Relaxed structures: Al4C2SSe

In Al4C2SSe, one Se atom in 8 was replaced by Cl or Sb. All runs used one cell of 64 atoms, in which the atoms and the lattice relaxed.

Al4C2SSe (I-4), relaxed in r2SCAN+rVV10:
{"group": "I-4", "cell": {"a": 5.091, "c": 9.722}, "sites": [["Al", "8g", 0.1687, 0.7552, 0.1273], ["C", "2a", 0, 0, 0], ["C", "2c", 0, 0.5, 0.25], ["S", "2d", 0, 0.5, 0.75], ["Se", "2b", 0, 0, 0.5]]}

Al4C2SSe (I-4), relaxed in HSE12:
{"group": "I-4", "cell": {"a": 5.088, "c": 9.709}, "sites": [["Al", "8g", 0.1682, 0.7552, 0.1274], ["C", "2a", 0, 0, 0], ["C", "2c", 0, 0.5, 0.25], ["S", "2d", 0, 0.5, 0.75], ["Se", "2b", 0, 0, 0.5]]}

Cl substituting for Se in Al4C2SSe (I-4), 1 in 8, relaxed in r2SCAN:
{"group": "I-4", "cell": {"a": 10.195, "c": 19.446}, "sites": [["Al", "8g", 0.0844, 0.1222, 0.813], ["Al", "8g", 0.0844, 0.6229, 0.3137], ["Al", "8g", 0.0846, 0.6229, 0.8137], ["Al", "8g", 0.0847, 0.1225, 0.314], ["Al", "8g", 0.1274, 0.8339, 0.436], ["Al", "8g", 0.1279, 0.3341, 0.9361], ["Al", "8g", 0.128, 0.3338, 0.4363], ["Al", "8g", 0.1339, 0.8286, 0.9331], ["C", "2c", 0, 0.5, 0.25], ["C", "2d", 0, 0.5, 0.75], ["C", "4e", 0, 0, 0.2505], ["C", "8g", 0.0004, 0.2503, 0.375], ["C", "8g", 0.0004, 0.2485, 0.8752], ["C", "8g", 0.2494, 0.2498, 0.9999], ["Cl", "2a", 0, 0, 0], ["S", "8g", 0, 0.7496, 0.6248], ["S", "8g", 0.0002, 0.7523, 0.1241], ["Se", "2b", 0, 0, 0.5], ["Se", "4f", 0, 0.5, 0.5], ["Se", "8g", 0.2499, 0.25, 0.2501]]}

Cl substituting for Se in Al4C2SSe (I-4), 1 in 8, relaxed in PBEsol:
{"group": "I-4", "cell": {"a": 10.191, "c": 19.402}, "sites": [["Al", "8g", 0.0844, 0.6229, 0.8138], ["Al", "8g", 0.0845, 0.6227, 0.3138], ["Al", "8g", 0.0845, 0.122, 0.8129], ["Al", "8g", 0.0847, 0.1223, 0.3142], ["Al", "8g", 0.1277, 0.8338, 0.436], ["Al", "8g", 0.1281, 0.3338, 0.4362], ["Al", "8g", 0.1282, 0.3342, 0.9359], ["Al", "8g", 0.1337, 0.829, 0.9331], ["C", "2c", 0, 0.5, 0.25], ["C", "2d", 0, 0.5, 0.75], ["C", "4e", 0, 0, 0.2506], ["C", "8g", 0.0003, 0.2504, 0.3751], ["C", "8g", 0.0007, 0.2483, 0.8752], ["C", "8g", 0.2493, 0.2497, 0.9999], ["Cl", "2a", 0, 0, 0], ["S", "8g", 0.0002, 0.2505, 0.6248], ["S", "8g", 0.0004, 0.7521, 0.1242], ["Se", "2b", 0, 0, 0.5], ["Se", "4f", 0, 0.5, 0.5001], ["Se", "8g", 0.2498, 0.2499, 0.25]]}

Cl substituting for Se in Al4C2SSe (I-4), 1 in 8, relaxed in r2SCAN+rVV10:
{"group": "I-4", "cell": {"a": 10.178, "c": 19.407}, "sites": [["Al", "8g", 0.0845, 0.1221, 0.813], ["Al", "8g", 0.0845, 0.6229, 0.3137], ["Al", "8g", 0.0846, 0.6229, 0.8137], ["Al", "8g", 0.0848, 0.1225, 0.314], ["Al", "8g", 0.1275, 0.834, 0.436], ["Al", "8g", 0.128, 0.3342, 0.9361], ["Al", "8g", 0.128, 0.3339, 0.4363], ["Al", "8g", 0.1337, 0.8288, 0.9332], ["C", "2c", 0, 0.5, 0.25], ["C", "2d", 0, 0.5, 0.75], ["C", "4e", 0, 0, 0.2505], ["C", "8g", 0.0003, 0.2503, 0.375], ["C", "8g", 0.0005, 0.2484, 0.8752], ["C", "8g", 0.2493, 0.2497, 0.9999], ["Cl", "2a", 0, 0, 0], ["S", "8g", 0, 0.2504, 0.6248], ["S", "8g", 0.0003, 0.7523, 0.1241], ["Se", "2b", 0, 0, 0.5], ["Se", "4f", 0, 0.5, 0.5001], ["Se", "8g", 0.2499, 0.25, 0.2501]]}

Cl substituting for Se in Al4C2SSe (I-4), 1 in 8, relaxed in HSE06:
{"group": "I-4", "cell": {"a": 10.189, "c": 19.403}, "sites": [["Al", "8g", 0.0839, 0.6225, 0.3139], ["Al", "8g", 0.084, 0.1218, 0.8131], ["Al", "8g", 0.084, 0.6225, 0.8139], ["Al", "8g", 0.0843, 0.1221, 0.3142], ["Al", "8g", 0.1273, 0.8341, 0.436], ["Al", "8g", 0.1279, 0.334, 0.4363], ["Al", "8g", 0.1279, 0.3344, 0.9361], ["Al", "8g", 0.1336, 0.829, 0.9331], ["C", "2c", 0, 0.5, 0.25], ["C", "2d", 0, 0.5, 0.75], ["C", "4e", 0, 0, 0.2505], ["C", "8g", 0.0004, 0.2503, 0.3752], ["C", "8g", 0.0005, 0.2484, 0.8753], ["C", "8g", 0.2493, 0.2497, 0], ["Cl", "2a", 0, 0, 0], ["S", "8g", 0.0001, 0.2504, 0.6248], ["S", "8g", 0.0002, 0.7522, 0.1242], ["Se", "2b", 0, 0, 0.5], ["Se", "4f", 0, 0.5, 0.5001], ["Se", "8g", 0.2498, 0.25, 0.25]]}

Sb substituting for Se in Al4C2SSe (I-4), 1 in 8, spin-polarized, relaxed in r2SCAN:
{"group": "I-4", "cell": {"a": 10.257, "c": 19.447}, "sites": [["Al", "8g", 0.084, 0.1224, 0.8145], ["Al", "8g", 0.0841, 0.6224, 0.3134], ["Al", "8g", 0.0842, 0.1224, 0.3127], ["Al", "8g", 0.0852, 0.6214, 0.8132], ["Al", "8g", 0.1247, 0.8369, 0.436], ["Al", "8g", 0.1262, 0.333, 0.4357], ["Al", "8g", 0.1285, 0.3351, 0.9368], ["Al", "8g", 0.1335, 0.8247, 0.936], ["C", "2c", 0, 0.5, 0.25], ["C", "2d", 0, 0.5, 0.75], ["C", "4e", 0, 0, 0.2491], ["C", "8g", 0.0002, 0.7509, 0.374], ["C", "8g", 0.0002, 0.2525, 0.8747], ["C", "8g", 0.2445, 0.2447, 0.4995], ["S", "8g", 0.0001, 0.7504, 0.6256], ["S", "8g", 0.0005, 0.2515, 0.1252], ["Sb", "2a", 0, 0, 0], ["Se", "2b", 0, 0, 0.5], ["Se", "4f", 0, 0.5, 0.0005], ["Se", "8g", 0.2496, 0.2498, 0.7501]]}

Sb substituting for Se in Al4C2SSe (I-4), 1 in 8, spin-polarized, relaxed in PBEsol:
{"group": "I-4", "cell": {"a": 10.251, "c": 19.4}, "sites": [["Al", "8g", 0.084, 0.1221, 0.8148], ["Al", "8g", 0.084, 0.6223, 0.3135], ["Al", "8g", 0.0843, 0.1222, 0.3127], ["Al", "8g", 0.0854, 0.6211, 0.8133], ["Al", "8g", 0.1249, 0.8369, 0.4358], ["Al", "8g", 0.1265, 0.3331, 0.4356], ["Al", "8g", 0.1285, 0.3349, 0.9368], ["Al", "8g", 0.1336, 0.825, 0.9356], ["C", "2c", 0, 0.5, 0.25], ["C", "2d", 0, 0.5, 0.75], ["C", "4e", 0, 0, 0.249], ["C", "8g", 0, 0.7509, 0.374], ["C", "8g", 0.0003, 0.2527, 0.8746], ["C", "8g", 0.2447, 0.2449, 0.4996], ["S", "8g", 0.0002, 0.7505, 0.6255], ["S", "8g", 0.0006, 0.2515, 0.1252], ["Sb", "2a", 0, 0, 0], ["Se", "2b", 0, 0, 0.5], ["Se", "4f", 0, 0.5, 0.0006], ["Se", "8g", 0.2495, 0.2497, 0.7501]]}

Sb substituting for Se in Al4C2SSe (I-4), 1 in 8, spin-polarized, relaxed in r2SCAN+rVV10:
{"group": "I-4", "cell": {"a": 10.241, "c": 19.409}, "sites": [["Al", "8g", 0.0841, 0.6224, 0.3134], ["Al", "8g", 0.0841, 0.1224, 0.8145], ["Al", "8g", 0.0843, 0.1224, 0.3127], ["Al", "8g", 0.0853, 0.6214, 0.8132], ["Al", "8g", 0.1247, 0.837, 0.4359], ["Al", "8g", 0.1263, 0.3331, 0.4357], ["Al", "8g", 0.1285, 0.3352, 0.9368], ["Al", "8g", 0.1337, 0.8248, 0.9359], ["C", "2c", 0, 0.5, 0.25], ["C", "2d", 0, 0.5, 0.75], ["C", "4e", 0, 0, 0.2491], ["C", "8g", 0.0001, 0.7508, 0.374], ["C", "8g", 0.0002, 0.2525, 0.8747], ["C", "8g", 0.2445, 0.2447, 0.4995], ["S", "8g", 0.0001, 0.7504, 0.6256], ["S", "8g", 0.0005, 0.2515, 0.1252], ["Sb", "2a", 0, 0, 0], ["Se", "2b", 0, 0, 0.5], ["Se", "4f", 0, 0.5, 0.0005], ["Se", "8g", 0.2496, 0.2498, 0.7502]]}

Sb substituting for Se in Al4C2SSe (I-4), 1 in 8, spin-polarized, relaxed in HSE06:
{"group": "I-4", "cell": {"a": 10.249, "c": 19.411}, "sites": [["Al", "8g", 0.0838, 0.1224, 0.8145], ["Al", "8g", 0.084, 0.6224, 0.3134], ["Al", "8g", 0.0841, 0.1224, 0.3127], ["Al", "8g", 0.085, 0.6214, 0.8132], ["Al", "8g", 0.1246, 0.8369, 0.4359], ["Al", "8g", 0.1263, 0.3329, 0.4357], ["Al", "8g", 0.1285, 0.3349, 0.9368], ["Al", "8g", 0.1338, 0.8241, 0.9359], ["C", "2c", 0, 0.5, 0.25], ["C", "2d", 0, 0.5, 0.75], ["C", "4e", 0, 0, 0.2491], ["C", "8g", 0.0001, 0.2524, 0.8748], ["C", "8g", 0.0001, 0.7508, 0.374], ["C", "8g", 0.2445, 0.2446, 0.4995], ["S", "8g", 0.0001, 0.7504, 0.6255], ["S", "8g", 0.0006, 0.2512, 0.1251], ["Sb", "2a", 0, 0, 0], ["Se", "2b", 0, 0, 0.5], ["Se", "4f", 0, 0.5, 0.0006], ["Se", "8g", 0.2495, 0.2498, 0.7502]]}

Sb substituting for Se in Al4C2SSe (I-4), 1 in 8, spin-polarized, relaxed in HSE12:
{"group": "I-4", "cell": {"a": 10.235, "c": 19.382}, "sites": [["Al", "8g", 0.0838, 0.1224, 0.8145], ["Al", "8g", 0.084, 0.6224, 0.3134], ["Al", "8g", 0.0841, 0.1224, 0.3127], ["Al", "8g", 0.0849, 0.6214, 0.8132], ["Al", "8g", 0.1246, 0.8368, 0.4359], ["Al", "8g", 0.1263, 0.3329, 0.4357], ["Al", "8g", 0.1284, 0.3349, 0.9368], ["Al", "8g", 0.1339, 0.824, 0.9359], ["C", "2c", 0, 0.5, 0.25], ["C", "2d", 0, 0.5, 0.75], ["C", "4e", 0, 0, 0.2491], ["C", "8g", 0.0001, 0.2524, 0.8748], ["C", "8g", 0.0002, 0.7508, 0.374], ["C", "8g", 0.2444, 0.2446, 0.4995], ["S", "8g", 0.0001, 0.7504, 0.6255], ["S", "8g", 0.0006, 0.2512, 0.1251], ["Sb", "2a", 0, 0, 0], ["Se", "2b", 0, 0, 0.5], ["Se", "4f", 0, 0.5, 0.0006], ["Se", "8g", 0.2495, 0.2498, 0.7502]]}
